Relaxed structures: BiInSb2Te6

Biaxial strain was applied to a sheet of BiInSb2Te6 in its plane. Positive strain is tensile. Only the atoms relaxed in the strained cells.

A sheet of BiInSb2Te6, relaxed in PBEsol (GPAW):
10
Lattice="4.2594 0 0 0 7.3434 0 0 0 20.3451" pbc="T T F"
Te 0 2.505 6.511
Te 2.13 6.013 6.632
Bi 2.13 1.21 8.185
In 0 4.869 8.212
Te 2.13 3.752 10.169
Te 0 7.281 10.229
Sb 0 2.462 12.114
Sb 2.13 6.126 12.177
Te 2.13 1.287 13.807
Te 0 4.882 13.851

A sheet of BiInSb2Te6, -1.2% biaxial strain in its plane, relaxed in PBEsol (GPAW):
10
Lattice="4.2084 0 0 0 7.2555 0 0 0 20.3451" pbc="T T F"
Te 0 2.473 6.463
Te 2.104 5.941 6.588
Bi 2.104 1.196 8.161
In 0 4.809 8.194
Te 2.104 3.706 10.166
Te 0 7.197 10.229
Sb 0 2.432 12.132
Sb 2.104 6.054 12.203
Te 2.104 1.273 13.854
Te 0 4.826 13.899

A sheet of BiInSb2Te6, +1.2% biaxial strain in its plane, relaxed in PBEsol (GPAW):
10
Lattice="4.3107 0 0 0 7.4317 0 0 0 20.3451" pbc="T T F"
Te 0 2.541 6.562
Te 2.155 6.087 6.676
Bi 2.155 1.226 8.208
In 0 4.934 8.232
Te 2.155 3.797 10.173
Te 0 7.364 10.227
Sb 0 2.491 12.099
Sb 2.155 6.195 12.149
Te 2.155 1.3 13.76
Te 0 4.938 13.803

A sheet of BiInSb2Te6, +2.4% biaxial strain in its plane, relaxed in PBEsol (GPAW):
10
Lattice="4.3618 0 0 0 7.5199 0 0 0 20.3451" pbc="T T F"
Te 0 2.578 6.614
Te 2.181 6.163 6.717
Bi 2.181 1.241 8.232
In 0 5.003 8.252
Te 2.181 3.843 10.176
Te 0 7.444 10.227
Sb 0 2.522 12.082
Sb 2.181 6.263 12.121
Te 2.181 1.313 13.711
Te 0 4.989 13.756
